Relaxed structures from a DFT study of Ni on Be's site in BeO (P63mc)

They can include metastable forms and reference structures, such as a clean host or a free molecule. Learned potentials proposed many of the starting structures, and made any amorphous part.

A periodic cell (Be111NiO112, charge +2, atomic moments summing to 1.9 μB), relaxed in r2SCAN:
224
Lattice="-1.3454 11.6517 -4.3705 -9.4179 6.991 4.3705 9.4179 -2.3303 8.741" pbc="T T T"
O -1.344 8.541 -2.718
O -2.696 10.858 -2.71
O 0.004 10.857 -2.71
O -4.053 13.209 -2.71
Be -1.345 10.08 -2.163
Be -2.738 12.401 -2.187
O -2.685 12.43 -0.558
O 0.001 3.343 -0.53
O -1.359 5.47 -0.531
O -2.694 7.778 -0.533
O 0.001 7.775 -0.531
O -4.04 10.1 -0.532
O -1.346 10.1 -0.531
O 1.348 10.101 -0.53
O -5.382 12.424 -0.53
O -6.72 14.75 -0.533
Ni -0.001 1.553 -0.277
Be -1.425 3.971 0.049
Be -2.709 6.24 0.007
Be 0.001 6.239 0.01
Be -4.035 8.549 0.001
Be -1.345 8.549 0.007
Be 1.347 8.55 0.006
Be -5.378 10.876 0.006
Be -2.69 10.872 0.003
Be -0.001 10.871 0.004
Be 2.69 10.874 0.004
Be -6.723 13.203 0.002
Be -4.037 13.203 0.002
Be -1.345 13.201 -0.004
Be -8.059 15.505 0.006
Be -5.379 15.532 0.005
Be -9.383 17.751 0.049
O 0.001 1.555 1.585
O -6.721 8.546 1.645
O -8.067 10.879 1.646
O -2.69 10.878 1.648
O -0.002 10.879 1.648
O -4.033 13.202 1.648
O -1.345 13.205 1.64
O -4.039 3.884 1.652
O -1.357 3.897 1.662
O 1.358 3.897 1.662
O -5.382 6.214 1.655
O -2.693 6.219 1.656
O 0.001 6.216 1.658
O 2.694 6.219 1.656
O -4.032 8.548 1.651
O -1.342 8.545 1.655
O 1.345 8.545 1.655
O 4.037 8.547 1.656
O -5.383 10.873 1.657
O 2.685 10.875 1.652
O -9.417 13.205 1.656
O -6.722 13.207 1.652
O -8.067 15.529 1.654
O -5.378 15.536 1.653
Be 1.394 0.747 2.184
Be -2.706 3.115 2.206
Be 2.706 3.113 2.205
Be 0 3.161 2.182
Be -4.034 5.437 2.189
Be 4.037 5.434 2.186
Be -1.349 5.461 2.202
Be 1.35 5.46 2.202
Be -5.353 7.764 2.181
Be -2.685 7.774 2.187
Be 0.001 7.774 2.191
Be 2.687 7.771 2.188
Be -6.716 10.103 2.183
Be -4.03 10.101 2.186
Be -1.345 10.1 2.184
Be 1.337 10.099 2.185
Be 4.008 10.095 2.182
Be -5.377 12.43 2.185
Be -2.688 12.427 2.186
Be -0.001 12.427 2.185
Be -8.061 12.455 2.182
Be -9.414 14.76 2.191
Be -6.72 14.76 2.189
Be -4.039 14.75 2.183
Be -8.056 17.073 2.202
O 1.341 0.778 3.813
O 4.04 0.774 3.841
O -2.689 3.103 3.84
O 0.001 3.099 3.813
O 2.692 3.103 3.84
O 5.382 3.104 3.839
O -6.707 5.408 3.838
O -4.03 5.432 3.838
O -1.34 5.437 3.848
O 1.342 5.437 3.849
O 4.031 5.427 3.836
O -7.868 7.649 3.84
O 5.362 7.738 3.838
O -5.346 7.765 3.837
O -2.681 7.767 3.837
O 0 7.764 3.847
O 2.686 7.764 3.839
O 6.523 9.979 3.84
O -6.732 10.095 3.846
O -4.033 10.098 3.837
O -1.348 10.1 3.835
O 1.334 10.098 3.837
O 4.003 10.095 3.838
O -5.379 12.43 3.838
O -2.689 12.429 3.837
O -0.002 12.43 3.837
O -8.057 12.461 3.839
O -6.721 14.769 3.84
O -4.033 14.76 3.836
Be 2.694 1.551 4.372
Be 5.379 1.556 4.373
Be -1.348 3.877 4.365
Be 1.351 3.877 4.365
Be 4.037 3.878 4.375
Be -5.362 6.203 4.378
Be -2.691 6.217 4.368
Be 0.001 6.216 4.371
Be 2.694 6.212 4.367
Be 5.37 6.184 4.376
Be 6.693 8.43 4.419
Be 1.344 8.547 4.365
Be 4.017 8.534 4.377
Be -6.61 8.57 4.419
Be -4.004 8.55 4.376
Be -1.344 8.551 4.365
Be -5.358 10.887 4.375
Be -2.687 10.878 4.371
Be -0.008 10.876 4.37
Be 2.659 10.878 4.375
Be 5.266 10.902 4.419
Be -7.99 10.963 4.42
Be -6.707 13.231 4.378
Be -4.031 13.203 4.368
Be -1.346 13.198 4.369
Be 1.34 13.203 4.368
Be -5.379 15.539 4.371
Be -2.689 15.515 4.361
O 6.722 -0.774 6.016
O 2.689 1.551 6.018
O 5.383 1.552 6.026
O -1.344 3.878 6.016
O 1.345 3.877 6.016
O 4.035 3.879 6.024
O 6.724 3.886 6.022
O -5.38 6.212 6.024
O -2.693 6.214 6.021
O 2.695 6.212 6.021
O 5.38 6.209 6.024
O -6.71 8.548 6.031
O -4.03 8.544 6.025
O -1.345 8.548 6.021
O 1.348 8.548 6.021
O 4.035 8.543 6.024
O -5.38 10.873 6.022
O -2.69 10.876 6.024
O -0.003 10.875 6.024
O 2.685 10.874 6.024
O -4.037 13.2 6.021
O -1.345 13.207 6.025
O 1.346 13.2 6.02
O -2.692 15.529 6.016
O 0 6.213 6.063
Be -1.379 5.416 6.513
Be 1.38 5.415 6.511
Be 0.001 7.808 6.513
Be 4.031 0.776 6.555
Be 6.717 0.783 6.554
Be 0 3.097 6.551
Be 2.694 3.098 6.553
Be 5.38 3.108 6.556
Be 8.063 3.133 6.553
Be -4.038 5.433 6.557
Be 4.041 5.43 6.556
Be 6.725 5.438 6.559
Be -5.36 7.76 6.571
Be -2.69 7.771 6.554
Be 2.692 7.767 6.554
Be 5.366 7.754 6.569
Be -4.031 10.098 6.56
Be -1.348 10.105 6.554
Be 1.341 10.104 6.556
Be 4.015 10.091 6.571
Be -2.691 12.424 6.555
Be 0 12.424 6.555
Be 2.689 12.424 6.558
Be -4.054 14.736 6.55
Be -1.345 14.746 6.553
O 4.033 0.777 8.208
O 6.733 0.775 8.217
O 0.001 3.107 8.204
O 2.689 3.108 8.206
O 5.379 3.111 8.21
O -4.031 5.439 8.208
O -1.343 5.437 8.21
O 1.345 5.435 8.21
O 4.034 5.437 8.207
O -2.688 7.767 8.207
O 0 7.765 8.212
O 2.69 7.766 8.207
O -1.345 10.096 8.208
O 1.345 10.095 8.209
O -2.692 12.425 8.208
O 0.002 12.423 8.21
O -1.345 14.763 8.216
Be 0.001 6.213 8.309
Be 5.359 1.567 8.745
Be 1.345 3.863 8.732
Be 4.034 3.885 8.741
Be -2.705 6.225 8.733
Be 2.707 6.223 8.733
Be -1.362 8.554 8.733
Be 1.362 8.552 8.733
Be -2.694 10.872 8.74
Be 0 10.871 8.741
Be -1.345 13.178 8.746
O 1.347 3.878 10.386
O -1.35 8.549 10.387
Be 2.707 3.084 10.922
Be -1.454 5.375 10.913
Be 1.454 5.374 10.913
O 0.001 6.215 10.908
Be 0 7.894 10.914

A periodic cell (Be111NiO112, charge -2), relaxed in r2SCAN:
224
Lattice="-1.3454 11.6517 -4.3705 -9.4179 6.991 4.3705 9.4179 -2.3303 8.741" pbc="T T T"
O -1.346 8.536 -2.717
O 0.027 10.813 -2.675
O -2.7 10.868 -2.694
O -4.064 13.206 -2.711
Be -1.339 10.106 -2.179
Be -2.725 12.431 -2.138
O -0.021 3.323 -0.62
O -1.372 5.483 -0.531
O -2.696 7.78 -0.532
O 0.004 7.775 -0.53
O -4.046 10.091 -0.53
O -1.349 10.095 -0.518
O 1.361 10.087 -0.517
O -5.392 12.426 -0.53
O -2.739 12.402 -0.463
O -6.718 14.742 -0.531
Be -1.331 3.886 -0.01
Be -2.696 6.227 0.002
Be 0.003 6.209 -0.005
Be -4.04 8.547 0.002
Be -1.343 8.549 0.001
Be 1.352 8.543 0.003
Be -5.382 10.876 -0.001
Be -2.698 10.867 0.017
Be 0.007 10.887 -0.008
Be -6.729 13.199 0.004
Be -4.046 13.203 0.019
Be -8.065 15.533 0.005
Ni 0.307 1.377 0.21
O -6.689 8.57 1.58
O -8.057 10.882 1.622
O -5.371 10.882 1.647
O -4.042 3.887 1.654
O -1.358 3.91 1.661
O 1.348 3.898 1.678
O -5.388 6.217 1.651
O -2.7 6.227 1.656
O 0.001 6.219 1.656
O 2.7 6.222 1.659
O -4.03 8.548 1.65
O -1.342 8.544 1.656
O 1.351 8.544 1.657
O 4.043 8.548 1.656
O -2.691 10.866 1.669
O 0.001 10.868 1.662
O 2.689 10.877 1.655
O -9.418 13.199 1.654
O -6.723 13.201 1.655
O -4.045 13.211 1.669
O -1.348 13.204 1.652
O -8.061 15.514 1.662
O -5.381 15.533 1.654
Be 1.298 0.803 2.042
O -0.101 1.612 2.007
Be -2.683 3.105 2.181
Be -0.018 3.137 2.232
Be 2.688 3.098 2.19
Be -4.044 5.441 2.189
Be -1.353 5.444 2.182
Be 1.351 5.436 2.184
Be 4.041 5.436 2.186
Be -5.389 7.775 2.206
Be -2.693 7.774 2.189
Be 0.004 7.767 2.182
Be 2.7 7.771 2.189
Be -6.727 10.095 2.175
Be -4.038 10.096 2.192
Be -1.343 10.099 2.187
Be 1.346 10.101 2.185
Be 4.043 10.106 2.194
Be -8.071 12.417 2.203
Be -5.383 12.426 2.195
Be -2.689 12.43 2.179
Be -0.002 12.431 2.171
Be -9.415 14.757 2.187
Be -6.725 14.751 2.191
Be -4.039 14.761 2.192
Be -8.062 17.079 2.195
O -7.772 7.594 3.581
O -2.689 3.106 3.844
O 2.692 3.111 3.85
O 5.385 3.105 3.837
O -6.696 5.382 3.841
O -4.025 5.432 3.837
O 4.036 5.43 3.838
O -1.347 5.451 3.84
O 1.352 5.452 3.843
O 5.368 7.734 3.841
O -5.32 7.768 3.842
O -2.672 7.774 3.839
O 0.006 7.772 3.835
O 2.692 7.77 3.838
O -6.71 10.115 3.814
O -4.029 10.103 3.841
O -1.344 10.099 3.84
O 1.334 10.1 3.837
O 3.987 10.102 3.837
O -5.373 12.432 3.843
O -2.689 12.429 3.836
O 0 12.429 3.833
O -8.05 12.462 3.845
O -6.714 14.764 3.844
O -4.036 14.76 3.837
O 1.366 0.765 3.883
O 4.055 0.769 3.852
O -0.001 3.162 3.908
Be 0.005 1.549 4.326
Be 4.042 -0.779 4.375
Be 2.684 1.54 4.361
Be 5.386 1.551 4.374
Be -4.035 3.882 4.369
Be -1.349 3.896 4.386
Be 1.349 3.894 4.384
Be 4.035 3.878 4.367
Be -5.393 6.22 4.363
Be -2.692 6.219 4.367
Be 0.002 6.217 4.367
Be 2.697 6.219 4.365
Be 5.386 6.214 4.369
Be -8.124 6.283 4.386
Be -4.033 8.541 4.373
Be -1.339 8.546 4.369
Be 1.35 8.548 4.365
Be -6.815 8.556 4.386
Be 4.051 8.551 4.363
Be 6.757 8.597 4.372
Be -8.103 10.828 4.373
Be -5.39 10.868 4.369
Be -2.693 10.876 4.369
Be -0.002 10.879 4.368
Be 2.683 10.876 4.372
Be 5.392 10.864 4.36
Be -6.724 13.206 4.375
Be -4.034 13.207 4.374
Be -1.344 13.206 4.364
Be -5.374 15.539 4.378
O 6.712 -0.763 5.995
O 2.698 1.554 6.028
O 5.381 1.559 6.024
O -1.354 3.892 6.033
O 1.357 3.891 6.033
O 4.042 3.884 6.017
O 6.724 3.886 6.02
O -5.369 6.208 6.027
O -2.686 6.218 6.02
O 0.003 6.217 6.017
O 2.694 6.216 6.016
O 5.382 6.208 6.021
O -4.013 8.547 6.027
O -1.337 8.548 6.019
O 1.346 8.547 6.014
O 4.037 8.546 6.019
O -5.374 10.88 6.025
O -2.689 10.875 6.02
O -0.002 10.874 6.019
O 2.678 10.875 6.024
O -4.031 13.203 6.022
O -1.345 13.191 6.011
O 1.345 13.195 6.018
O -2.685 15.519 5.992
O -6.66 8.552 6.066
Be -0.001 3.102 6.539
Be 4.042 5.435 6.549
Be 2.697 7.774 6.544
Be -1.341 14.759 6.544
Be 4.039 0.78 6.557
Be 6.734 0.776 6.556
Be 2.7 3.103 6.55
Be 5.384 3.108 6.559
Be 8.07 3.102 6.566
Be -4.036 5.438 6.552
Be -1.345 5.44 6.557
Be 1.349 5.44 6.555
Be 6.73 5.439 6.556
Be -5.368 7.764 6.564
Be -2.685 7.771 6.553
Be 0.004 7.77 6.553
Be 5.387 7.767 6.553
Be -4.037 10.095 6.554
Be -1.345 10.101 6.555
Be 1.341 10.101 6.555
Be 4.03 10.103 6.553
Be -2.687 12.429 6.558
Be 0.001 12.43 6.559
Be 2.689 12.429 6.56
Be -4.02 14.763 6.57
O 7.879 -1.64 8.12
O 4.032 0.779 8.21
O 6.716 0.785 8.202
O -0.005 3.101 8.182
O 2.698 3.103 8.192
O 5.376 3.112 8.21
O -4.03 5.434 8.203
O -1.345 5.44 8.196
O 1.348 5.441 8.193
O 4.042 5.432 8.191
O -2.687 7.769 8.196
O 0.003 7.772 8.193
O 2.694 7.776 8.181
O -1.343 10.097 8.201
O 1.341 10.098 8.201
O -2.688 12.418 8.207
O 0.002 12.416 8.209
O -1.348 14.735 8.184
Be 2.692 1.556 8.741
Be 5.388 1.552 8.742
Be -1.341 3.884 8.737
Be 1.344 3.869 8.712
Be 4.032 3.885 8.745
Be -2.689 6.218 8.74
Be -0.003 6.219 8.745
Be 2.705 6.225 8.714
Be -1.346 8.544 8.74
Be 1.35 8.544 8.738
Be -2.688 10.874 8.742
Be 0 10.874 8.746
Be -1.341 13.214 8.738
O 1.343 3.839 10.32
O 0.002 6.216 10.368
O -1.362 8.555 10.365
Be 1.38 5.417 10.831
Be 2.68 3.107 10.946
Be -1.351 5.435 10.945
Be 0 7.777 10.947

A periodic cell (Be111NiO112, charge -1, atomic moments summing to 1 μB), relaxed in r2SCAN:
224
Lattice="-1.3454 11.6517 -4.3705 -9.4179 6.991 4.3705 9.4179 -2.3303 8.741" pbc="T T T"
O -1.346 8.544 -2.721
O -2.696 10.869 -2.713
O 0.007 10.868 -2.713
O -4.043 13.203 -2.713
Be -1.345 10.107 -2.191
Be -2.69 12.428 -2.156
O -0.001 3.407 -0.628
O -1.377 5.495 -0.533
O -2.698 7.784 -0.534
O 0.002 7.782 -0.533
O -4.04 10.096 -0.533
O -1.346 10.102 -0.53
O 1.35 10.096 -0.532
O -5.385 12.425 -0.533
O -2.712 12.415 -0.491
O -6.716 14.743 -0.534
Ni 0.008 1.554 -0.016
Be -1.345 3.912 -0.008
Be -2.7 6.233 0.002
Be 0.002 6.222 -0.007
Be -4.039 8.549 0
Be 1.351 8.547 -0.001
Be -1.345 8.551 -0.003
Be -5.38 10.875 -0.002
Be -2.695 10.872 0.009
Be 0.004 10.871 0.009
Be -6.724 13.199 0.001
Be -4.04 13.202 0.01
Be -8.06 15.515 0.002
O -4.028 8.547 1.649
O -6.702 8.554 1.623
O -8.051 10.89 1.624
O -5.374 10.879 1.649
O 2.683 10.877 1.648
O -5.38 15.536 1.649
O -4.036 3.883 1.65
O -1.346 3.891 1.659
O 1.348 3.891 1.659
O -5.381 6.212 1.653
O -2.694 6.221 1.656
O 0.001 6.218 1.651
O 2.698 6.218 1.657
O -1.342 8.545 1.652
O 1.348 8.546 1.652
O 4.038 8.546 1.654
O -2.689 10.87 1.661
O -0.002 10.87 1.661
O -9.418 13.206 1.653
O -6.72 13.21 1.65
O -4.038 13.209 1.66
O -1.345 13.204 1.655
O -8.068 15.528 1.656
O 0 1.553 1.899
Be 1.346 0.776 2.215
Be -2.681 3.102 2.181
Be 0.001 3.106 2.216
Be 2.683 3.099 2.18
Be -4.034 5.436 2.186
Be -1.345 5.436 2.183
Be 1.347 5.436 2.183
Be 4.035 5.43 2.185
Be -5.371 7.77 2.192
Be -2.687 7.77 2.187
Be 0.003 7.767 2.183
Be 2.694 7.768 2.188
Be -6.725 10.098 2.179
Be -4.035 10.098 2.188
Be -1.345 10.096 2.19
Be 1.343 10.098 2.188
Be 4.029 10.103 2.192
Be -8.065 12.435 2.193
Be -5.38 12.429 2.189
Be -2.689 12.429 2.183
Be 0 12.429 2.183
Be -9.417 14.761 2.186
Be -6.723 14.76 2.188
Be -4.038 14.761 2.188
Be -8.072 17.088 2.183
O -7.811 7.615 3.741
O 6.471 9.949 3.742
O 4.043 0.775 3.838
O -2.685 3.103 3.841
O 2.688 3.101 3.841
O 5.381 3.105 3.836
O -6.693 5.379 3.838
O -4.023 5.43 3.836
O -1.343 5.442 3.839
O 1.347 5.44 3.84
O 4.028 5.42 3.837
O 5.351 7.711 3.836
O -5.316 7.766 3.837
O -2.671 7.77 3.839
O 0.003 7.767 3.836
O 2.682 7.763 3.838
O -6.718 10.103 3.825
O -4.029 10.101 3.838
O -1.347 10.098 3.841
O 1.329 10.097 3.838
O 3.973 10.098 3.837
O -5.375 12.432 3.838
O -2.688 12.429 3.835
O -0.001 12.428 3.836
O -8.039 12.485 3.838
O -6.714 14.773 3.839
O -4.037 14.758 3.834
O 1.368 0.762 3.879
O 0.001 3.132 3.881
Be 4.037 -0.776 4.369
Be 2.696 1.549 4.38
Be 0.001 1.552 4.362
Be 5.383 1.552 4.369
Be -4.03 3.879 4.367
Be -1.345 3.89 4.38
Be 1.347 3.888 4.381
Be 4.031 3.875 4.368
Be -8.047 6.199 4.362
Be -5.374 6.209 4.362
Be -2.685 6.215 4.369
Be 0.002 6.213 4.37
Be 2.69 6.211 4.369
Be 5.372 6.196 4.37
Be -6.704 8.53 4.362
Be -4.016 8.544 4.371
Be -1.336 8.544 4.372
Be 1.344 8.544 4.37
Be 4.033 8.542 4.362
Be 6.705 8.532 4.362
Be -8.074 10.901 4.363
Be -5.384 10.873 4.366
Be -2.691 10.877 4.37
Be -0.005 10.876 4.37
Be 2.672 10.874 4.373
Be 5.361 10.86 4.362
Be -6.715 13.223 4.374
Be -4.033 13.204 4.371
Be -1.344 13.205 4.369
Be -5.375 15.543 4.374
Be -2.688 15.529 4.365
O 6.705 -0.765 5.995
O 2.694 1.555 6.03
O 5.376 1.559 6.019
O -1.349 3.889 6.031
O 1.351 3.888 6.032
O 4.035 3.882 6.02
O 6.721 3.89 6.018
O -5.378 6.212 6.019
O -2.688 6.216 6.022
O 0.002 6.215 6.023
O 2.691 6.213 6.022
O 5.378 6.209 6.023
O -6.719 8.54 6.028
O -4.029 8.546 6.023
O -1.34 8.544 6.022
O 1.345 8.544 6.021
O 4.035 8.543 6.017
O -5.382 10.871 6.02
O -2.691 10.872 6.02
O -0.002 10.873 6.02
O 2.685 10.872 6.025
O -4.037 13.194 6.018
O -1.345 13.195 6.018
O 1.349 13.195 6.019
O -2.692 15.509 5.995
Be -1.344 14.756 6.55
Be 4.037 0.778 6.559
Be 6.727 0.778 6.551
Be 0.001 3.106 6.55
Be 2.694 3.107 6.559
Be 5.381 3.109 6.557
Be 8.065 3.114 6.563
Be -4.036 5.438 6.551
Be -1.343 5.44 6.562
Be 1.345 5.44 6.562
Be 4.037 5.434 6.555
Be 6.725 5.442 6.555
Be -5.381 7.768 6.553
Be -2.689 7.77 6.553
Be 0.002 7.765 6.56
Be 2.694 7.768 6.55
Be 5.383 7.768 6.552
Be -4.038 10.096 6.555
Be -1.345 10.099 6.555
Be 1.344 10.099 6.555
Be 4.038 10.097 6.553
Be -2.69 12.425 6.556
Be 0.001 12.426 6.556
Be 2.695 12.423 6.556
Be -4.036 14.748 6.562
O 4.03 0.779 8.208
O 6.719 0.782 8.196
O 0.001 3.103 8.195
O 2.692 3.106 8.205
O 5.375 3.113 8.208
O -4.035 5.439 8.2
O -1.342 5.44 8.212
O 1.344 5.44 8.212
O 4.037 5.435 8.202
O -2.691 7.771 8.196
O 0.002 7.765 8.21
O 2.695 7.769 8.194
O -1.345 10.099 8.201
O 1.345 10.099 8.202
O -2.692 12.419 8.206
O 0.002 12.418 8.207
O -1.344 14.746 8.195
Be 2.691 1.553 8.741
Be 5.384 1.553 8.738
Be 1.345 3.877 8.735
Be 4.034 3.884 8.744
Be -2.695 6.22 8.736
Be 2.697 6.218 8.735
Be -1.349 8.547 8.735
Be 1.352 8.547 8.735
Be -2.691 10.873 8.74
Be 0 10.871 8.743
Be -1.345 13.205 8.737
Be 0.001 6.215 8.769
O 1.349 3.857 10.364
O 0.001 6.214 10.433
O -1.365 8.56 10.365
Be 2.693 3.095 10.934
Be -1.391 5.41 10.922
Be 1.394 5.409 10.921
Be 0.001 7.823 10.922

A periodic cell (Be111NiO112, charge +1, atomic moments summing to 2.8 μB), relaxed in r2SCAN:
224
Lattice="-1.3454 11.6517 -4.3705 -9.4179 6.991 4.3705 9.4179 -2.3303 8.741" pbc="T T T"
O -1.346 8.547 -2.722
O -2.694 10.874 -2.72
O 0.003 10.874 -2.72
O -4.038 13.204 -2.72
Be -1.345 10.092 -2.175
Be -2.735 12.403 -2.134
O 0 3.284 -0.59
O -1.358 5.468 -0.537
O -2.693 7.777 -0.536
O 0 7.776 -0.535
O -4.037 10.099 -0.534
O -1.346 10.103 -0.532
O 1.346 10.1 -0.534
O -5.381 12.426 -0.533
O -2.699 12.424 -0.515
O -6.719 14.752 -0.535
Ni 0 1.554 -0.05
Be -1.394 3.954 0.013
Be -2.702 6.236 0.002
Be 0 6.235 0.002
Be -4.035 8.548 0
Be -1.345 8.549 0.003
Be 1.347 8.549 0.003
Be -5.38 10.875 0.002
Be -2.693 10.867 0.016
Be 0.002 10.867 0.016
Be -6.724 13.204 -0.001
Be -4.043 13.206 0.015
Be -1.345 13.205 0.017
Be -8.06 15.514 0.001
Be -9.382 17.789 0.012
O -6.713 8.549 1.637
O -8.062 10.885 1.636
O -6.723 13.208 1.65
O -4.032 3.882 1.65
O -1.343 3.888 1.652
O 1.344 3.887 1.652
O -5.379 6.213 1.652
O -2.691 6.217 1.652
O 0 6.216 1.652
O 2.691 6.216 1.653
O -4.031 8.545 1.651
O -1.344 8.544 1.653
O 1.345 8.544 1.653
O 4.035 8.545 1.653
O -5.38 10.875 1.654
O -2.69 10.873 1.658
O -0.002 10.873 1.658
O 2.685 10.876 1.651
O -9.418 13.208 1.651
O -4.037 13.206 1.658
O -1.345 13.205 1.656
O -8.07 15.533 1.651
O -5.38 15.536 1.651
O 0 1.554 1.784
Be 1.39 0.751 2.237
Be -2.695 3.11 2.196
Be 2.696 3.109 2.197
Be 0 3.159 2.238
Be -4.032 5.437 2.187
Be 4.034 5.434 2.187
Be -1.347 5.453 2.193
Be 1.348 5.452 2.194
Be -5.363 7.766 2.178
Be -2.686 7.771 2.188
Be 0.001 7.772 2.189
Be 2.687 7.769 2.188
Be -6.719 10.103 2.175
Be -4.033 10.098 2.188
Be -1.346 10.096 2.194
Be 1.34 10.097 2.189
Be 4.018 10.097 2.178
Be -8.066 12.445 2.177
Be -5.38 12.43 2.188
Be -2.69 12.428 2.192
Be 0 12.427 2.192
Be -9.417 14.762 2.186
Be -6.722 14.761 2.186
Be -4.038 14.759 2.189
Be -8.061 17.08 2.192
O 4.038 0.778 3.838
O -2.685 3.105 3.84
O 2.687 3.104 3.841
O 5.38 3.107 3.837
O -6.707 5.412 3.834
O -4.027 5.434 3.836
O -1.342 5.438 3.839
O 1.343 5.437 3.84
O 4.028 5.429 3.837
O -7.92 7.68 3.78
O 5.363 7.741 3.834
O -5.349 7.764 3.834
O -2.68 7.765 3.838
O 0 7.765 3.839
O 2.684 7.763 3.839
O -6.731 10.096 3.838
O -4.036 10.097 3.839
O -1.347 10.096 3.842
O 1.336 10.095 3.839
O 4.005 10.095 3.834
O -5.383 12.429 3.839
O -2.692 12.427 3.841
O 0 12.427 3.841
O -8.06 12.458 3.834
O -6.724 14.768 3.836
O -4.039 14.758 3.837
O 1.354 0.772 3.856
O 0 3.117 3.858
Be 4.035 -0.775 4.372
Be 2.698 1.554 4.386
Be 5.381 1.556 4.37
Be -4.032 3.882 4.373
Be -1.35 3.891 4.388
Be 1.351 3.89 4.388
Be 4.035 3.88 4.373
Be -5.363 6.205 4.371
Be -2.685 6.214 4.374
Be 0.001 6.216 4.377
Be 2.687 6.211 4.374
Be 5.37 6.193 4.371
Be -4.011 8.545 4.373
Be -1.34 8.544 4.375
Be 1.34 8.542 4.374
Be 4.019 8.535 4.371
Be 6.692 8.467 4.382
Be -6.643 8.552 4.383
Be -8.024 10.944 4.384
Be -5.368 10.882 4.373
Be -2.689 10.875 4.373
Be -0.005 10.874 4.373
Be 2.666 10.875 4.373
Be 5.298 10.883 4.383
Be -6.715 13.226 4.373
Be -4.035 13.203 4.37
Be -1.345 13.201 4.37
Be 1.344 13.203 4.37
Be -5.381 15.54 4.37
Be -2.693 15.524 4.357
O 6.714 -0.772 6.008
O 2.692 1.555 6.028
O 5.381 1.555 6.023
O -1.346 3.887 6.031
O 1.347 3.886 6.031
O 4.036 3.882 6.022
O 6.724 3.889 6.019
O -5.379 6.214 6.02
O -2.688 6.215 6.026
O 0.001 6.214 6.03
O 2.69 6.213 6.026
O 5.379 6.213 6.021
O -6.725 8.542 6.021
O -4.033 8.545 6.022
O -1.343 8.543 6.027
O 1.344 8.543 6.026
O 4.035 8.543 6.02
O -5.386 10.871 6.021
O -2.692 10.873 6.024
O -0.001 10.874 6.024
O 2.689 10.873 6.022
O -4.04 13.199 6.021
O -1.345 13.203 6.024
O 1.349 13.2 6.021
O -2.694 15.522 6.008
Be 6.72 0.782 6.545
Be 8.066 3.124 6.548
Be -4.048 14.744 6.548
Be -1.345 14.749 6.545
Be 4.034 0.777 6.557
Be 0 3.106 6.559
Be 2.693 3.106 6.56
Be 5.38 3.11 6.554
Be -4.033 5.436 6.554
Be -1.345 5.439 6.559
Be 1.345 5.439 6.559
Be 4.035 5.433 6.555
Be 6.724 5.44 6.555
Be -5.367 7.763 6.562
Be -2.688 7.769 6.554
Be 0.001 7.768 6.557
Be 2.689 7.766 6.553
Be 5.37 7.759 6.562
Be -4.035 10.098 6.558
Be -1.346 10.098 6.554
Be 1.342 10.098 6.555
Be 4.023 10.092 6.562
Be -2.692 12.424 6.554
Be 0.001 12.424 6.554
Be 2.693 12.424 6.556
O 7.92 -1.642 8.151
O 4.037 0.776 8.209
O 6.732 0.776 8.209
O 0.001 3.105 8.207
O 2.695 3.106 8.208
O 5.383 3.109 8.207
O -4.038 5.439 8.204
O -1.343 5.44 8.219
O 1.344 5.439 8.219
O 4.039 5.437 8.204
O -2.692 7.77 8.204
O 0 7.766 8.218
O 2.694 7.769 8.203
O -1.346 10.102 8.205
O 1.346 10.1 8.205
O -2.693 12.427 8.207
O 0.002 12.427 8.207
O -1.345 14.762 8.208
Be 5.37 1.562 8.742
Be 1.348 3.872 8.727
Be 4.037 3.885 8.739
Be -2.701 6.22 8.726
Be 0.001 6.215 8.731
Be 2.702 6.218 8.726
Be -1.354 8.553 8.725
Be 1.355 8.552 8.725
Be -2.694 10.874 8.738
Be 0 10.874 8.738
Be -1.346 13.189 8.74
O 1.349 3.87 10.379
O 0 6.215 10.442
O -1.355 8.555 10.377
Be 2.702 3.093 10.918
Be -1.392 5.411 10.855
Be 1.392 5.411 10.855
Be 0 7.822 10.855
